Relaxed structures: Ga4Al2P3Sb3

One point defect at a time was put into Ga4Al2P3Sb3: Al vacancy (next to 3 P and 1 Sb); Ga-on-Al antisite (next to 3 P and 1 Sb); Ga vacancy (site 2 of 4). The perfect cell has 36 atoms. Its lattice was held, and the atoms relaxed.

Ga4Al2P3Sb3 (P3m1), relaxed in r2SCAN:
{"group": "P3m1", "cell": {"a": 4.105, "c": 20.185}, "sites": [["Al", "1c", "2/3", "1/3", 0.3256], ["Al", "1c", "2/3", "1/3", 0.8416], ["Ga", "1a", 0, 0, 0.5083], ["Ga", "1a", 0, 0, 0.9931], ["Ga", "1b", "1/3", "2/3", 0.1744], ["Ga", "1b", "1/3", "2/3", 0.6591], ["P", "1a", 0, 0, 0.6247], ["P", "1b", "1/3", "2/3", 0.2918], ["P", "1c", "2/3", "1/3", 0.9588], ["Sb", "1a", 0, 0, 0.1245], ["Sb", "1b", "1/3", "2/3", 0.7903], ["Sb", "1c", "2/3", "1/3", 0.4578]]}

Ga4Al2P3Sb3 (P3m1), relaxed in PBEsol:
{"group": "P3m1", "cell": {"a": 4.092, "c": 20.127}, "sites": [["Al", "1b", "1/3", "2/3", 0.3255], ["Al", "1b", "1/3", "2/3", 0.8419], ["Ga", "1a", 0, 0, 0.5085], ["Ga", "1a", 0, 0, 0.9929], ["Ga", "1c", "2/3", "1/3", 0.1746], ["Ga", "1c", "2/3", "1/3", 0.6587], ["P", "1a", 0, 0, 0.6249], ["P", "1b", "1/3", "2/3", 0.9592], ["P", "1c", "2/3", "1/3", 0.292], ["Sb", "1a", 0, 0, 0.1243], ["Sb", "1b", "1/3", "2/3", 0.4576], ["Sb", "1c", "2/3", "1/3", 0.7899]]}

A neutral Al vacancy (next to 3 P and 1 Sb) in Ga4Al2P3Sb3 (P3m1), 36-atom cell, relaxed in r2SCAN:
{"group": "P31m", "cell": {"a": 7.111, "c": 20.185}, "sites": [["Al", "1a", 0, 0, 0.1565], ["Al", "2b", "1/3", "2/3", 0.155], ["Al", "2b", "1/3", "2/3", 0.6641], ["Ga", "3c", 0, 0.3315, 0.8203], ["Ga", "3c", 0, 0.3328, 0.342], ["Ga", "3c", 0, 0.667, 0.0023], ["Ga", "3c", 0, 0.7431, 0.4955], ["P", "1a", 0, 0, 0.0384], ["P", "2b", "1/3", "2/3", 0.0375], ["P", "3c", 0, 0.3413, 0.7034], ["P", "3c", 0, 0.6716, 0.3769], ["Sb", "1a", 0, 0, 0.6432], ["Sb", "2b", "1/3", "2/3", 0.5328], ["Sb", "3c", 0, 0.3351, 0.2087], ["Sb", "3c", 0, 0.6657, 0.8705]]}

A neutral Al vacancy (next to 3 P and 1 Sb) in Ga4Al2P3Sb3 (P3m1), 36-atom cell, relaxed in PBEsol:
{"group": "P31m", "cell": {"a": 7.087, "c": 20.127}, "sites": [["Al", "1a", 0, 0, 0.1563], ["Al", "2b", "1/3", "2/3", 0.1545], ["Al", "2b", "1/3", "2/3", 0.6635], ["Ga", "3c", 0, 0.3308, 0.8188], ["Ga", "3c", 0, 0.3331, 0.3436], ["Ga", "3c", 0, 0.667, 0.0031], ["Ga", "3c", 0, 0.7471, 0.4967], ["P", "1a", 0, 0, 0.038], ["P", "2b", "1/3", "2/3", 0.0368], ["P", "3c", 0, 0.3402, 0.7018], ["P", "3c", 0, 0.6718, 0.3781], ["Sb", "1a", 0, 0, 0.6399], ["Sb", "2b", "1/3", "2/3", 0.532], ["Sb", "3c", 0, 0.3356, 0.2099], ["Sb", "3c", 0, 0.6652, 0.8706]]}

A neutral Ga-on-Al antisite (next to 3 P and 1 Sb) in Ga4Al2P3Sb3 (P3m1), 36-atom cell, relaxed in r2SCAN:
{"group": "P31m", "cell": {"a": 7.111, "c": 20.185}, "sites": [["Al", "1a", 0, 0, 0.1584], ["Al", "2b", "1/3", "2/3", 0.1584], ["Al", "2b", "1/3", "2/3", 0.6746], ["Ga", "1a", 0, 0, 0.6729], ["Ga", "3c", 0, 0.3328, 0.8254], ["Ga", "3c", 0, 0.3333, 0.3409], ["Ga", "3c", 0, 0.6658, 0.4918], ["Ga", "3c", 0, 0.6666, 0.0069], ["P", "1a", 0, 0, 0.0412], ["P", "2b", "1/3", "2/3", 0.0413], ["P", "3c", 0, 0.3331, 0.7083], ["P", "3c", 0, 0.6667, 0.3754], ["Sb", "1a", 0, 0, 0.5416], ["Sb", "2b", "1/3", "2/3", 0.5426], ["Sb", "3c", 0, 0.3333, 0.2098], ["Sb", "3c", 0, 0.6663, 0.8755]]}

A neutral Ga-on-Al antisite (next to 3 P and 1 Sb) in Ga4Al2P3Sb3 (P3m1), 36-atom cell, relaxed in PBEsol:
{"group": "P31m", "cell": {"a": 7.087, "c": 20.127}, "sites": [["Al", "1a", 0, 0, 0.1581], ["Al", "2b", "1/3", "2/3", 0.1582], ["Al", "2b", "1/3", "2/3", 0.6749], ["Ga", "1a", 0, 0, 0.673], ["Ga", "3c", 0, 0.3327, 0.8253], ["Ga", "3c", 0, 0.3333, 0.3413], ["Ga", "3c", 0, 0.6657, 0.4916], ["Ga", "3c", 0, 0.6666, 0.0071], ["P", "1a", 0, 0, 0.0407], ["P", "2b", "1/3", "2/3", 0.0408], ["P", "3c", 0, 0.3324, 0.7081], ["P", "3c", 0, 0.6667, 0.3752], ["Sb", "1a", 0, 0, 0.5417], ["Sb", "2b", "1/3", "2/3", 0.5428], ["Sb", "3c", 0, 0.3333, 0.2102], ["Sb", "3c", 0, 0.6663, 0.8757]]}

A neutral Ga vacancy (site 2 of 4) in Ga4Al2P3Sb3 (P3m1), 36-atom cell, spin-polarized, relaxed in r2SCAN:
{"group": "P31m", "cell": {"a": 7.111, "c": 20.185}, "sites": [["Al", "3c", 0, 0.6647, 0.1559], ["Al", "3c", 0, 0.6761, 0.6794], ["Ga", "1a", 0, 0, 0.3397], ["Ga", "2b", "1/3", "2/3", 0.3411], ["Ga", "2b", "1/3", "2/3", 0.8285], ["Ga", "3c", 0, 0.3314, 0.0025], ["Ga", "3c", 0, 0.3318, 0.4924], ["P", "1a", 0, 0, 0.7122], ["P", "2b", "1/3", "2/3", 0.7101], ["P", "3c", 0, 0.3325, 0.3757], ["P", "3c", 0, 0.6648, 0.0394], ["Sb", "1a", 0, 0, 0.208], ["Sb", "2b", "1/3", "2/3", 0.2099], ["Sb", "3c", 0, 0.2806, 0.8717], ["Sb", "3c", 0, 0.6649, 0.5449]]}

A neutral Ga vacancy (site 2 of 4) in Ga4Al2P3Sb3 (P3m1), 36-atom cell, spin-polarized, relaxed in PBEsol:
{"group": "P31m", "cell": {"a": 7.087, "c": 20.127}, "sites": [["Al", "3c", 0, 0.6641, 0.1539], ["Al", "3c", 0, 0.6761, 0.6809], ["Ga", "1a", 0, 0, 0.3408], ["Ga", "2b", "1/3", "2/3", 0.3424], ["Ga", "2b", "1/3", "2/3", 0.8297], ["Ga", "3c", 0, 0.3308, 0.0006], ["Ga", "3c", 0, 0.3318, 0.4929], ["P", "1a", 0, 0, 0.7166], ["P", "2b", "1/3", "2/3", 0.7107], ["P", "3c", 0, 0.3325, 0.3758], ["P", "3c", 0, 0.6643, 0.0373], ["Sb", "1a", 0, 0, 0.2083], ["Sb", "2b", "1/3", "2/3", 0.2106], ["Sb", "3c", 0, 0.2734, 0.8698], ["Sb", "3c", 0, 0.6653, 0.5462]]}
